Relaxed structures: ZrTiN2

A uniaxial stress strained ZrTiN2 along [001]. Positive strain is tensile. Indices refer to the conventional cell of the ordered crystal (C2/m). On the cubic axes of the simpler crystal in which Ti and Zr aren't told apart, [001] is of the type <110>. The atoms and the rest of the lattice relaxed, so that the only stress is the imposed one.

ZrTiN2 (C2/m), relaxed in r2SCAN (VASP):
{"group": "C2/m", "cell": {"a": 13.678, "b": 3.128, "c": 6.256, "beta": 103.34}, "sites": [["N", "4i", 0.0043, 0.5, 0.7632], ["N", "4i", 0.1668, 0, 0.0701], ["N", "4i", 0.1675, 0, 0.5927], ["Ti", "2a", 0, 0, 0], ["Ti", "4i", 0.1655, 0.5, 0.8395], ["Zr", "2c", 0, 0, 0.5], ["Zr", "4i", 0.166, 0.5, 0.3236]]}

ZrTiN2 (C2/m), relaxed in PBEsol (VASP):
{"group": "C2/m", "cell": {"a": 13.575, "b": 3.102, "c": 6.209, "beta": 103.33}, "sites": [["N", "4i", 0.0048, 0.5, 0.7644], ["N", "4i", 0.1666, 0, 0.0694], ["N", "4i", 0.1675, 0, 0.5938], ["Ti", "2a", 0, 0, 0], ["Ti", "4i", 0.166, 0.5, 0.839], ["Zr", "2c", 0, 0, 0.5], ["Zr", "4i", 0.1658, 0.5, 0.3244]]}

ZrTiN2 (C2/m), -1.5% uniaxial strain along [001], relaxed in r2SCAN (VASP):
{"group": "C2/m", "cell": {"a": 13.695, "b": 3.147, "c": 6.162, "beta": 103.15}, "sites": [["N", "4i", 0.0043, 0.5, 0.7628], ["N", "4i", 0.1668, 0, 0.0704], ["N", "4i", 0.1675, 0, 0.5924], ["Ti", "2a", 0, 0, 0], ["Ti", "4i", 0.1658, 0.5, 0.8388], ["Zr", "2c", 0, 0, 0.5], ["Zr", "4i", 0.1659, 0.5, 0.324]]}

ZrTiN2 (C2/m), -1.5% uniaxial strain along [001], relaxed in PBEsol (VASP):
{"group": "C2/m", "cell": {"a": 13.589, "b": 3.123, "c": 6.116, "beta": 103.15}, "sites": [["N", "4i", 0.0047, 0.5, 0.764], ["N", "4i", 0.1666, 0, 0.0697], ["N", "4i", 0.1675, 0, 0.5934], ["Ti", "2a", 0, 0, 0], ["Ti", "4i", 0.1662, 0.5, 0.8383], ["Zr", "2c", 0, 0, 0.5], ["Zr", "4i", 0.1658, 0.5, 0.3248]]}

ZrTiN2 (C2/m), -3% uniaxial strain along [001], relaxed in r2SCAN (VASP):
{"group": "C2/m", "cell": {"a": 13.709, "b": 3.167, "c": 6.068, "beta": 102.95}, "sites": [["N", "4i", 0.0043, 0.5, 0.7626], ["N", "4i", 0.1668, 0, 0.0706], ["N", "4i", 0.1675, 0, 0.5922], ["Ti", "2a", 0, 0, 0], ["Ti", "4i", 0.1659, 0.5, 0.838], ["Zr", "2c", 0, 0, 0.5], ["Zr", "4i", 0.1659, 0.5, 0.3245]]}

ZrTiN2 (C2/m), -3% uniaxial strain along [001], relaxed in PBEsol (VASP):
{"group": "C2/m", "cell": {"a": 13.6, "b": 3.145, "c": 6.022, "beta": 102.96}, "sites": [["N", "4i", 0.0047, 0.5, 0.7637], ["N", "4i", 0.1666, 0, 0.0699], ["N", "4i", 0.1675, 0, 0.5932], ["Ti", "2a", 0, 0, 0], ["Ti", "4i", 0.1663, 0.5, 0.8376], ["Zr", "2c", 0, 0, 0.5], ["Zr", "4i", 0.1658, 0.5, 0.3251]]}

ZrTiN2 (C2/m), -4.5% uniaxial strain along [001], relaxed in r2SCAN (VASP):
{"group": "C2/m", "cell": {"a": 13.72, "b": 3.188, "c": 5.974, "beta": 102.75}, "sites": [["N", "4i", 0.0043, 0.5, 0.7625], ["N", "4i", 0.1668, 0, 0.0708], ["N", "4i", 0.1675, 0, 0.5921], ["Ti", "2a", 0, 0, 0], ["Ti", "4i", 0.166, 0.5, 0.8374], ["Zr", "2c", 0, 0, 0.5], ["Zr", "4i", 0.1658, 0.5, 0.3249]]}

ZrTiN2 (C2/m), -4.5% uniaxial strain along [001], relaxed in PBEsol (VASP):
{"group": "C2/m", "cell": {"a": 13.606, "b": 3.167, "c": 5.929, "beta": 102.76}, "sites": [["N", "4i", 0.0047, 0.5, 0.7636], ["N", "4i", 0.1666, 0, 0.0701], ["N", "4i", 0.1676, 0, 0.593], ["Ti", "2a", 0, 0, 0], ["Ti", "4i", 0.1664, 0.5, 0.837], ["Zr", "2c", 0, 0, 0.5], ["Zr", "4i", 0.1657, 0.5, 0.3255]]}

ZrTiN2 (C2/m), -4.5% uniaxial strain along [001], other dimensions held, relaxed in r2SCAN (VASP):
{"group": "C2/m", "cell": {"a": 13.646, "b": 3.128, "c": 5.974, "beta": 102.76}, "sites": [["N", "4i", 0.0045, 0.5, 0.7637], ["N", "4i", 0.1668, 0, 0.0699], ["N", "4i", 0.1676, 0, 0.5934], ["Ti", "2a", 0, 0, 0], ["Ti", "4i", 0.1661, 0.5, 0.8371], ["Zr", "2c", 0, 0, 0.5], ["Zr", "4i", 0.1657, 0.5, 0.3253]]}

ZrTiN2 (C2/m), -4.5% uniaxial strain along [001], other dimensions held, relaxed in PBEsol (VASP):
{"group": "C2/m", "cell": {"a": 13.543, "b": 3.102, "c": 5.929, "beta": 102.75}, "sites": [["N", "4i", 0.0049, 0.5, 0.7648], ["N", "4i", 0.1667, 0, 0.0692], ["N", "4i", 0.1676, 0, 0.5943], ["Ti", "2a", 0, 0, 0], ["Ti", "4i", 0.1664, 0.5, 0.8369], ["Zr", "2c", 0, 0, 0.5], ["Zr", "4i", 0.1656, 0.5, 0.3259]]}
